Relaxed structures: AgHgAsS3

Biaxial strain was applied to AgHgAsS3 in the (010) plane. Positive strain is tensile. The atoms and the rest of the lattice relaxed, so that the only stress is the imposed one.

AgHgAsS3 (Cc), -1.6% biaxial strain in the (010) plane, relaxed in r2SCAN (VASP):
{"group": "Cc", "cell": {"a": 6.59, "b": 11.49, "c": 7.719, "beta": 113.98}, "sites": [["Ag", "4a", 0.0022, 0.021, 0.253], ["As", "4a", 0.4756, 0.1469, 0.7096], ["Hg", "4a", 0.4754, 0.1798, 0.2152], ["S", "4a", 0.0304, 0.2152, 0.017], ["S", "4a", 0.0727, 0.4932, 0.5765], ["S", "4a", 0.1031, 0.1261, 0.561]]}

AgHgAsS3 (Cc), -1.6% biaxial strain in the (010) plane, relaxed in PBE (VASP):
{"group": "Cc", "cell": {"a": 6.675, "b": 11.628, "c": 7.785, "beta": 113.17}, "sites": [["Ag", "4a", 0.4979, 0.4742, 0.7488], ["As", "4a", 0.4769, 0.1409, 0.7121], ["Hg", "4a", 0.4669, 0.1872, 0.2067], ["S", "4a", 0.0336, 0.2196, 0.022], ["S", "4a", 0.0772, 0.488, 0.5797], ["S", "4a", 0.1069, 0.1212, 0.5631]]}

AgHgAsS3 (Cc), -0.8% biaxial strain in the (010) plane, relaxed in r2SCAN (VASP):
{"group": "Cc", "cell": {"a": 6.644, "b": 11.416, "c": 7.781, "beta": 113.98}, "sites": [["Ag", "4a", 0.4985, 0.4798, 0.2465], ["As", "4a", 0.0258, 0.3532, 0.7925], ["Hg", "4a", 0.0255, 0.3192, 0.2838], ["S", "4a", 0.3955, 0.375, 0.9396], ["S", "4a", 0.4259, 0.008, 0.9218], ["S", "4a", 0.4694, 0.2851, 0.4834]]}

AgHgAsS3 (Cc), -0.8% biaxial strain in the (010) plane, relaxed in PBE (VASP):
{"group": "Cc", "cell": {"a": 6.729, "b": 11.564, "c": 7.848, "beta": 113.17}, "sites": [["Ag", "4a", 0.0035, 0.027, 0.7526], ["As", "4a", 0.0243, 0.36, 0.7893], ["Hg", "4a", 0.0341, 0.3102, 0.2933], ["S", "4a", 0.3918, 0.3802, 0.9373], ["S", "4a", 0.4218, 0.0137, 0.9182], ["S", "4a", 0.465, 0.28, 0.4768]]}

AgHgAsS3 (Cc), +0.8% biaxial strain in the (010) plane, relaxed in r2SCAN (VASP):
{"group": "Cc", "cell": {"a": 6.751, "b": 11.276, "c": 7.907, "beta": 113.98}, "sites": [["Ag", "4a", 0.0002, 0.0188, 0.7467], ["As", "4a", 0.0292, 0.3536, 0.7968], ["Hg", "4a", 0.0253, 0.3173, 0.2802], ["S", "4a", 0.3934, 0.377, 0.9416], ["S", "4a", 0.4239, 0.0103, 0.9188], ["S", "4a", 0.4687, 0.2856, 0.4836]]}

AgHgAsS3 (Cc), +0.8% biaxial strain in the (010) plane, relaxed in PBE (VASP):
{"group": "Cc", "cell": {"a": 6.838, "b": 11.438, "c": 7.975, "beta": 113.17}, "sites": [["Ag", "4a", 0.0058, 0.0276, 0.7546], ["As", "4a", 0.0272, 0.3617, 0.7925], ["Hg", "4a", 0.0359, 0.3056, 0.2922], ["S", "4a", 0.3896, 0.3828, 0.9393], ["S", "4a", 0.4197, 0.0172, 0.9142], ["S", "4a", 0.4623, 0.2793, 0.4749]]}

AgHgAsS3 (Cc), +1.6% biaxial strain in the (010) plane, relaxed in r2SCAN (VASP):
{"group": "Cc", "cell": {"a": 6.805, "b": 11.208, "c": 7.97, "beta": 113.98}, "sites": [["Ag", "4a", 0.0009, 0.0177, 0.7468], ["As", "4a", 0.0313, 0.3536, 0.7992], ["Hg", "4a", 0.024, 0.3169, 0.2774], ["S", "4a", 0.3927, 0.3779, 0.943], ["S", "4a", 0.4231, 0.0115, 0.9175], ["S", "4a", 0.4687, 0.2859, 0.4838]]}

AgHgAsS3 (Cc), +1.6% biaxial strain in the (010) plane, relaxed in PBE (VASP):
{"group": "Cc", "cell": {"a": 6.892, "b": 11.38, "c": 8.038, "beta": 113.17}, "sites": [["Ag", "4a", 0.007, 0.0281, 0.7559], ["As", "4a", 0.0286, 0.3628, 0.7941], ["Hg", "4a", 0.0367, 0.3031, 0.2915], ["S", "4a", 0.3885, 0.3841, 0.9403], ["S", "4a", 0.4189, 0.0191, 0.9121], ["S", "4a", 0.4608, 0.2787, 0.4736]]}

AgHgAsS3 (Cc), +1.6% biaxial strain in the (010) plane, other dimensions held, relaxed in r2SCAN (VASP):
{"group": "Cc", "cell": {"a": 6.805, "b": 11.345, "c": 7.97, "beta": 113.98}, "sites": [["Ag", "4a", 0.0004, 0.0183, 0.7478], ["As", "4a", 0.0313, 0.3553, 0.799], ["Hg", "4a", 0.0246, 0.3172, 0.2783], ["S", "4a", 0.393, 0.3785, 0.9429], ["S", "4a", 0.4234, 0.0121, 0.9168], ["S", "4a", 0.4679, 0.283, 0.4829]]}

AgHgAsS3 (Cc), +1.6% biaxial strain in the (010) plane, other dimensions held, relaxed in PBE (VASP):
{"group": "Cc", "cell": {"a": 6.892, "b": 11.501, "c": 8.038, "beta": 113.17}, "sites": [["Ag", "4a", 0.0069, 0.0288, 0.7569], ["As", "4a", 0.0283, 0.3645, 0.7938], ["Hg", "4a", 0.0373, 0.3027, 0.2929], ["S", "4a", 0.3886, 0.3848, 0.9398], ["S", "4a", 0.4192, 0.02, 0.9115], ["S", "4a", 0.4602, 0.2761, 0.4728]]}
